Relaxed structures: TaNbP4

A uniaxial stress strained TaNbP4 along [100]. Positive strain is tensile. Indices refer to the conventional cell of the ordered crystal (Cm). The atoms and the rest of the lattice relaxed, so that the only stress is the imposed one.

TaNbP4 (Cm), relaxed in AM05 (VASP):
{"group": "Cm", "cell": {"a": 8.81, "b": 3.236, "c": 7.481, "beta": 119.05}, "sites": [["Nb", "2a", 0.1595, 0, 0.2], ["P", "2a", 0.0969, 0.5, 0.8977], ["P", "2a", 0.1345, 0, 0.5263], ["P", "2a", 0.3666, 0.5, 0.4756], ["P", "2a", 0.4022, 0, 0.1005], ["Ta", "2a", 0.3403, 0.5, 0.7998]]}

TaNbP4 (Cm), relaxed in WC (SIESTA):
{"group": "Cm", "cell": {"a": 8.859, "b": 3.258, "c": 7.495, "beta": 119.12}, "sites": [["Nb", "2a", 0.1598, 0, 0.1997], ["P", "2a", 0.0957, 0.5, 0.8962], ["P", "2a", 0.1348, 0, 0.5266], ["P", "2a", 0.3661, 0.5, 0.475], ["P", "2a", 0.4037, 0, 0.1026], ["Ta", "2a", 0.3399, 0.5, 0.7999]]}

TaNbP4 (Cm), +1.2% uniaxial strain along [100], relaxed in PBEsol (GPAW):
{"group": "Cm", "cell": {"a": 8.931, "b": 3.242, "c": 7.478, "beta": 119.46}, "sites": [["Nb", "2a", 0.16, 0, 0.1998], ["P", "2a", 0.0958, 0.5, 0.8966], ["P", "2a", 0.1332, 0, 0.5252], ["P", "2a", 0.3668, 0.5, 0.4748], ["P", "2a", 0.4045, 0, 0.1037], ["Ta", "2a", 0.3397, 0.5, 0.7999]]}

TaNbP4 (Cm), +1.2% uniaxial strain along [100], relaxed in AM05 (VASP):
{"group": "Cm", "cell": {"a": 8.913, "b": 3.232, "c": 7.477, "beta": 119.4}, "sites": [["Nb", "2a", 0.1601, 0, 0.2002], ["P", "2a", 0.096, 0.5, 0.8963], ["P", "2a", 0.1336, 0, 0.526], ["P", "2a", 0.3675, 0.5, 0.4759], ["P", "2a", 0.4031, 0, 0.1019], ["Ta", "2a", 0.3398, 0.5, 0.7997]]}

TaNbP4 (Cm), +1.2% uniaxial strain along [100], relaxed in WC (SIESTA):
{"group": "Cm", "cell": {"a": 8.965, "b": 3.255, "c": 7.489, "beta": 119.47}, "sites": [["Nb", "2a", 0.1604, 0, 0.1999], ["P", "2a", 0.0947, 0.5, 0.8948], ["P", "2a", 0.1339, 0, 0.5262], ["P", "2a", 0.367, 0.5, 0.4753], ["P", "2a", 0.4047, 0, 0.104], ["Ta", "2a", 0.3394, 0.5, 0.7998]]}

TaNbP4 (Cm), +2.4% uniaxial strain along [100], relaxed in PBEsol (GPAW):
{"group": "Cm", "cell": {"a": 9.037, "b": 3.236, "c": 7.48, "beta": 119.8}, "sites": [["Nb", "2a", 0.1605, 0, 0.2], ["P", "2a", 0.095, 0.5, 0.8955], ["P", "2a", 0.1324, 0, 0.5249], ["P", "2a", 0.3678, 0.5, 0.4752], ["P", "2a", 0.405, 0, 0.1047], ["Ta", "2a", 0.3392, 0.5, 0.7997]]}

TaNbP4 (Cm), +2.4% uniaxial strain along [100], relaxed in AM05 (VASP):
{"group": "Cm", "cell": {"a": 9.019, "b": 3.227, "c": 7.475, "beta": 119.75}, "sites": [["Nb", "2a", 0.1605, 0, 0.2003], ["P", "2a", 0.0952, 0.5, 0.8951], ["P", "2a", 0.1327, 0, 0.5257], ["P", "2a", 0.3685, 0.5, 0.4763], ["P", "2a", 0.4038, 0, 0.103], ["Ta", "2a", 0.3393, 0.5, 0.7995]]}

TaNbP4 (Cm), +2.4% uniaxial strain along [100], relaxed in WC (SIESTA):
{"group": "Cm", "cell": {"a": 9.071, "b": 3.25, "c": 7.489, "beta": 119.82}, "sites": [["Nb", "2a", 0.1608, 0, 0.2], ["P", "2a", 0.0939, 0.5, 0.8938], ["P", "2a", 0.1331, 0, 0.5259], ["P", "2a", 0.3679, 0.5, 0.4757], ["P", "2a", 0.4054, 0, 0.105], ["Ta", "2a", 0.3389, 0.5, 0.7996]]}

TaNbP4 (Cm), +3.6% uniaxial strain along [100], relaxed in PBEsol (GPAW):
{"group": "Cm", "cell": {"a": 9.143, "b": 3.23, "c": 7.478, "beta": 120.14}, "sites": [["Nb", "2a", 0.1609, 0, 0.2004], ["P", "2a", 0.0946, 0.5, 0.8948], ["P", "2a", 0.1315, 0, 0.5248], ["P", "2a", 0.3687, 0.5, 0.4754], ["P", "2a", 0.4054, 0, 0.1053], ["Ta", "2a", 0.3388, 0.5, 0.7993]]}

TaNbP4 (Cm), +3.6% uniaxial strain along [100], relaxed in AM05 (VASP):
{"group": "Cm", "cell": {"a": 9.124, "b": 3.221, "c": 7.474, "beta": 120.1}, "sites": [["Nb", "2a", 0.1609, 0, 0.2007], ["P", "2a", 0.0946, 0.5, 0.8944], ["P", "2a", 0.1317, 0, 0.5256], ["P", "2a", 0.3694, 0.5, 0.4765], ["P", "2a", 0.4044, 0, 0.1038], ["Ta", "2a", 0.3389, 0.5, 0.7992]]}

TaNbP4 (Cm), +3.6% uniaxial strain along [100], relaxed in WC (SIESTA):
{"group": "Cm", "cell": {"a": 9.178, "b": 3.243, "c": 7.49, "beta": 120.16}, "sites": [["Nb", "2a", 0.1612, 0, 0.2004], ["P", "2a", 0.0934, 0.5, 0.8931], ["P", "2a", 0.1323, 0, 0.5258], ["P", "2a", 0.3688, 0.5, 0.4759], ["P", "2a", 0.4058, 0, 0.1055], ["Ta", "2a", 0.3385, 0.5, 0.7993]]}

TaNbP4 (Cm), +3.6% uniaxial strain along [100], other dimensions held, relaxed in PBEsol (GPAW):
{"group": "Cm", "cell": {"a": 9.143, "b": 3.246, "c": 7.543, "beta": 119.9}, "sites": [["Nb", "2a", 0.1605, 0, 0.2005], ["P", "2a", 0.0953, 0.5, 0.897], ["P", "2a", 0.1323, 0, 0.5253], ["P", "2a", 0.368, 0.5, 0.4751], ["P", "2a", 0.4047, 0, 0.1029], ["Ta", "2a", 0.3392, 0.5, 0.7992]]}

TaNbP4 (Cm), +3.6% uniaxial strain along [100], other dimensions held, relaxed in AM05 (VASP):
{"group": "Cm", "cell": {"a": 9.124, "b": 3.237, "c": 7.547, "beta": 119.9}, "sites": [["Nb", "2a", 0.1605, 0, 0.2007], ["P", "2a", 0.0955, 0.5, 0.8968], ["P", "2a", 0.1326, 0, 0.5259], ["P", "2a", 0.3687, 0.5, 0.4763], ["P", "2a", 0.4035, 0, 0.1012], ["Ta", "2a", 0.3394, 0.5, 0.7991]]}

TaNbP4 (Cm), +3.6% uniaxial strain along [100], other dimensions held, relaxed in WC (SIESTA):
{"group": "Cm", "cell": {"a": 9.178, "b": 3.261, "c": 7.552, "beta": 119.95}, "sites": [["Nb", "2a", 0.1608, 0, 0.2004], ["P", "2a", 0.094, 0.5, 0.8951], ["P", "2a", 0.133, 0, 0.5262], ["P", "2a", 0.3681, 0.5, 0.4757], ["P", "2a", 0.4051, 0, 0.1035], ["Ta", "2a", 0.3389, 0.5, 0.7992]]}
